Relaxed structures: Mg5Zn

In Mg5Zn, every Zn atom was replaced by Al or Hg. Each began in the structure of Mg5Zn, and the atoms and the lattice relaxed within its symmetry.

Mg5Zn (P2/m), relaxed in PBEsol (VASP):
{"group": "P2/m", "cell": {"a": 5.326, "b": 3.131, "c": 14.96, "beta": 91.93}, "sites": [["Mg", "2m", 0.3223, 0, 0.9129], ["Mg", "2m", 0.356, 0, 0.26], ["Mg", "2n", 0.145, 0.5, 0.7367], ["Mg", "2n", 0.1776, 0.5, 0.0875], ["Mg", "2n", 0.2225, 0.5, 0.4338], ["Zn", "2m", 0.298, 0, 0.5891]]}

Mg5Al (P2/m), relaxed in PBEsol (VASP):
{"group": "P2/m", "cell": {"a": 5.346, "b": 3.184, "c": 15.029, "beta": 90.18}, "sites": [["Al", "2m", 0.3416, 0, 0.5779], ["Mg", "2m", 0.3287, 0, 0.913], ["Mg", "2m", 0.3303, 0, 0.2563], ["Mg", "2n", 0.1693, 0.5, 0.0855], ["Mg", "2n", 0.1735, 0.5, 0.7382], ["Mg", "2n", 0.1746, 0.5, 0.4235]]}

Mg5Hg (P2/m), held on the lattice of Mg5Zn, relaxed in PBEsol (VASP):
{"group": "P2/m", "cell": {"a": 5.327, "b": 3.131, "c": 14.961, "beta": 91.93}, "sites": [["Hg", "2m", 0.2859, 0, 0.5927], ["Mg", "2m", 0.3208, 0, 0.9154], ["Mg", "2m", 0.3584, 0, 0.2543], ["Mg", "2n", 0.1378, 0.5, 0.7458], ["Mg", "2n", 0.1796, 0.5, 0.085], ["Mg", "2n", 0.2235, 0.5, 0.4291]]}
